Relaxed structures: AgCuIn2Se4

In AgCuIn2Se4, a fraction x of the Se atoms was replaced by S. Every composition used one cell of 8 atoms with 4 of these sites, and the atoms and the lattice relaxed.

AgCuIn2Se4 (I-4), relaxed in r2SCAN+rVV10+SOC (our DFT code):
{"group": "I-4", "cell": {"a": 5.91, "c": 11.827}, "sites": [["Ag", "2a", 0, 0, 0], ["Cu", "2d", 0, 0.5, 0.75], ["In", "2b", 0, 0, 0.5], ["In", "2c", 0, 0.5, 0.25], ["Se", "8g", 0.2339, 0.263, 0.6322]]}

AgCuIn2Se3S (P1), relaxed in PBEsol (our DFT code):
8
Lattice="5.8261 -2.9068 2.8988 5.8559 2.9346 -2.9302 -5.8419 2.8901 2.9135" pbc="T T T"
Ag 5.769 2.891 -2.818
S 4.301 1.522 -1.377
Cu 3.011 2.859 -0.119
In 5.826 0.06 -0.032
Se 1.551 1.578 1.316
Se 7.379 1.413 1.554
In 2.919 0.035 2.915
Se -1.538 1.345 4.261

AgCuIn2Se3S (P1), relaxed in HSE06 (our DFT code):
8
Lattice="5.8535 -2.9554 2.9388 5.8818 2.9798 -2.9716 -5.8698 2.9416 2.9578" pbc="T T T"
Ag 5.801 2.943 -2.874
S 4.327 1.484 -1.404
Cu 3.022 2.902 -0.114
In 5.852 0.057 -0.034
Se 1.553 1.594 1.403
Se 7.408 1.436 1.515
In 2.932 0.036 2.963
Se -1.547 1.438 4.332

AgCuIn2Se2S2 (P1), relaxed in r2SCAN+rVV10+SOC (our DFT code):
8
Lattice="5.7622 -2.8513 2.8903 5.7917 2.9215 -2.8791 -5.7566 2.8542 2.882" pbc="T T T"
S 4.249 1.509 -1.382
Cu 2.9 2.743 -0.04
Ag -0.006 0.075 0.171
S 1.567 1.586 1.395
Se 7.296 1.425 1.538
In 0.023 2.92 2.827
In 2.895 0.066 2.867
Se -1.512 1.339 4.19

AgCuIn2Se2S2 (P1), relaxed in LDA (CP2K):
8
Lattice="5.7213 -2.8305 2.8571 5.7407 2.8776 -2.8487 -5.717 2.8328 2.851" pbc="T T T"
S 4.216 1.524 -1.36
Cu 2.874 2.72 -0.026
Ag -0.003 0.052 0.146
S 1.537 1.551 1.343
Se 7.237 1.391 1.547
In 2.87 0.072 2.837
In 0.016 2.883 2.787
Se -1.499 1.303 4.16

AgCuIn2SeS3 (P1), relaxed in PBEsol (our DFT code):
8
Lattice="5.716 -2.8469 2.8595 5.7092 2.8612 -2.8317 -5.702 2.8264 2.8111" pbc="T T T"
S 4.206 1.494 -1.343
Ag -0.088 0.099 0.047
Cu 2.948 2.758 0.063
S 1.532 1.509 1.317
Se 7.225 1.33 1.56
In 2.867 0.014 2.803
In -0.007 2.814 2.775
S -1.502 1.338 4.119

AgCuIn2SeS3 (P1), relaxed in HSE06 (our DFT code):
8
Lattice="5.7398 -2.8927 2.904 5.7347 2.9116 -2.8749 -5.7254 2.8746 2.8569" pbc="T T T"
S 4.229 1.457 -1.368
Cu 2.958 2.811 0.063
S 1.53 1.529 1.405
Se 7.255 1.364 1.522
In -0.005 2.865 2.825
Ag 5.657 -2.805 2.941
In 2.881 0.021 2.85
S -1.506 1.43 4.195

AgCuIn2S4 (I-4), relaxed in r2SCAN (our DFT code):
{"group": "I-4", "cell": {"a": 5.672, "c": 11.357}, "sites": [["Ag", "2a", 0, 0, 0], ["Cu", "2d", 0, 0.5, 0.75], ["In", "2b", 0, 0, 0.5], ["In", "2c", 0, 0.5, 0.25], ["S", "8g", 0.2318, 0.2588, 0.6332]]}

AgCuIn2S4 (I-4), relaxed in r2SCAN+rVV10+SOC (our DFT code):
{"group": "I-4", "cell": {"a": 5.641, "c": 11.313}, "sites": [["Ag", "2a", 0, 0, 0], ["Cu", "2d", 0, 0.5, 0.75], ["In", "2b", 0, 0, 0.5], ["In", "2c", 0, 0.5, 0.25], ["S", "8g", 0.2319, 0.2599, 0.6331]]}
